Relaxed structures: Sc2GaAlO6

A uniaxial stress strained Sc2GaAlO6 along [100]. Positive strain is tensile. Indices refer to the conventional cell of the ordered crystal (Cm). The atoms and the rest of the lattice relaxed, so that the only stress is the imposed one.

Sc2GaAlO6 (Cm), -1.5% uniaxial strain along [100], relaxed in PBEsol (VASP):
{"group": "Cm", "cell": {"a": 11.587, "b": 3.058, "c": 6.389, "beta": 106.24}, "sites": [["Al", "2a", 0.3469, 0, 0.6775], ["Ga", "2a", 0.1104, 0, 0.8144], ["O", "2a", 0.017, 0.5, 0.7767], ["O", "2a", 0.1677, 0, 0.5622], ["O", "2a", 0.2005, 0, 0.1185], ["O", "2a", 0.3249, 0.5, 0.8475], ["O", "2a", 0.3389, 0.5, 0.476], ["O", "2a", 0.4766, 0, 0.2216], ["Sc", "2a", 0.1511, 0.5, 0.336], ["Sc", "2a", 0.3659, 0.5, 0.1695]]}

Sc2GaAlO6 (Cm), -0.75% uniaxial strain along [100], relaxed in PBEsol (VASP):
{"group": "Cm", "cell": {"a": 11.676, "b": 3.056, "c": 6.375, "beta": 106.57}, "sites": [["Al", "2a", 0.3468, 0, 0.6785], ["Ga", "2a", 0.1094, 0, 0.8119], ["O", "2a", 0.0165, 0.5, 0.7754], ["O", "2a", 0.1683, 0, 0.5624], ["O", "2a", 0.2001, 0, 0.117], ["O", "2a", 0.3266, 0.5, 0.8488], ["O", "2a", 0.3377, 0.5, 0.4758], ["O", "2a", 0.477, 0, 0.2254], ["Sc", "2a", 0.1512, 0.5, 0.3338], ["Sc", "2a", 0.3665, 0.5, 0.1713]]}

Sc2GaAlO6 (Cm), +0.75% uniaxial strain along [100], relaxed in PBEsol (VASP):
{"group": "Cm", "cell": {"a": 11.852, "b": 3.052, "c": 6.348, "beta": 107.13}, "sites": [["Al", "2a", 0.3466, 0, 0.6801], ["Ga", "2a", 0.1073, 0, 0.8075], ["O", "2a", 0.0154, 0.5, 0.7725], ["O", "2a", 0.1693, 0, 0.5631], ["O", "2a", 0.199, 0, 0.1142], ["O", "2a", 0.3299, 0.5, 0.8513], ["O", "2a", 0.3355, 0.5, 0.4751], ["O", "2a", 0.4778, 0, 0.2314], ["Sc", "2a", 0.1512, 0.5, 0.33], ["Sc", "2a", 0.3681, 0.5, 0.1747]]}

Sc2GaAlO6 (Cm), +1.5% uniaxial strain along [100], relaxed in PBEsol (VASP):
{"group": "Cm", "cell": {"a": 11.94, "b": 3.05, "c": 6.335, "beta": 107.36}, "sites": [["Al", "2a", 0.3465, 0, 0.6809], ["Ga", "2a", 0.1063, 0, 0.8055], ["O", "2a", 0.0148, 0.5, 0.771], ["O", "2a", 0.1698, 0, 0.5636], ["O", "2a", 0.1984, 0, 0.1129], ["O", "2a", 0.3314, 0.5, 0.8526], ["O", "2a", 0.3344, 0.5, 0.4747], ["O", "2a", 0.4783, 0, 0.2342], ["Sc", "2a", 0.1512, 0.5, 0.3283], ["Sc", "2a", 0.369, 0.5, 0.1765]]}

Sc2GaAlO6 (Cm), +1.5% uniaxial strain along [100], other dimensions held, relaxed in PBEsol (VASP):
{"group": "Cm", "cell": {"a": 11.94, "b": 3.054, "c": 6.37, "beta": 107.1}, "sites": [["Al", "2a", 0.3466, 0, 0.6802], ["Ga", "2a", 0.1065, 0, 0.8071], ["O", "2a", 0.015, 0.5, 0.7702], ["O", "2a", 0.1699, 0, 0.5645], ["O", "2a", 0.198, 0, 0.1132], ["O", "2a", 0.3318, 0.5, 0.8522], ["O", "2a", 0.3343, 0.5, 0.4739], ["O", "2a", 0.4781, 0, 0.2332], ["Sc", "2a", 0.1512, 0.5, 0.3305], ["Sc", "2a", 0.3686, 0.5, 0.1751]]}
